Relaxed structures: Pt3Cu4Al

The amount of Au in Pt3Cu4Al was varied, by putting it in place of one Cu atom (site 3 of 4) in cells of 32 and 8 atoms. In each cell the atoms and the lattice relaxed.

Au substituting for Cu (site 3 of 4) in Pt3Cu4Al (R3m), 6.25% Au, relaxed in r2SCAN:
{"group": "R3m", "cell": {"a": 5.465, "c": 50.771}, "sites": [["Al", "3a", 0, 0, 0.3703], ["Al", "9b", 0.1667, 0.3333, 0.7039], ["Au", "3a", 0, 0, 0.2527], ["Cu", "3a", 0, 0, 0.6251], ["Cu", "3a", 0, 0, 0.8804], ["Cu", "3a", 0, 0, 0.9983], ["Cu", "9b", 0.0135, 0.5068, 0.6259], ["Cu", "9b", 0.1667, 0.3334, 0.5859], ["Cu", "9b", 0.1673, 0.3346, 0.331], ["Cu", "9b", 0.1731, 0.3462, 0.213], ["Pt", "3a", 0, 0, 0.1249], ["Pt", "3a", 0, 0, 0.5047], ["Pt", "3a", 0, 0, 0.7435], ["Pt", "9b", 0.0001, 0.5001, 0.5054], ["Pt", "9b", 0.1668, 0.3335, 0.0768], ["Pt", "9b", 0.1669, 0.3337, 0.4581]]}

Au substituting for Cu (site 3 of 4) in Pt3Cu4Al (R3m), 6.25% Au, relaxed in PBEsol:
{"group": "R3m", "cell": {"a": 5.439, "c": 50.529}, "sites": [["Al", "3a", 0, 0, 0.3704], ["Al", "9b", 0.1667, 0.3333, 0.7039], ["Au", "3a", 0, 0, 0.2526], ["Cu", "3a", 0, 0, 0.625], ["Cu", "3a", 0, 0, 0.8802], ["Cu", "3a", 0, 0, 0.9983], ["Cu", "9b", 0.0127, 0.5063, 0.6258], ["Cu", "9b", 0.1667, 0.3334, 0.5858], ["Cu", "9b", 0.1673, 0.3347, 0.3309], ["Cu", "9b", 0.1724, 0.3448, 0.2129], ["Pt", "3a", 0, 0, 0.125], ["Pt", "3a", 0, 0, 0.5045], ["Pt", "3a", 0, 0, 0.744], ["Pt", "9b", 0.0001, 0.5001, 0.5051], ["Pt", "9b", 0.1668, 0.3335, 0.0773], ["Pt", "9b", 0.1668, 0.3337, 0.4582]]}

Au substituting for Cu (site 3 of 4) in Pt3Cu4Al (R3m), 25% Au, relaxed in r2SCAN:
8
Lattice="1.3862 2.4009 0 -1.3862 2.4009 0 0 -1.6006 17.0958" pbc="T T T"
Cu 0 0 0.019
Cu 0 1.601 1.956
Au 0 3.201 4.152
Cu 0 0 6.32
Pt 0 1.601 8.38
Pt 0 3.201 10.737
Pt 0 0 13.14
Al 0 1.601 15.132

Au substituting for Cu (site 3 of 4) in Pt3Cu4Al (R3m), 25% Au, relaxed in PBEsol:
8
Lattice="1.3786 2.3878 0 -1.3786 2.3878 0 0 -1.5919 17.0096" pbc="T T T"
Cu 0 0 0.025
Cu 0 1.592 1.958
Au 0 3.184 4.134
Cu 0 0 6.288
Pt 0 1.592 8.346
Pt 0 3.184 10.675
Pt 0 0 13.05
Al 0 1.592 15.058
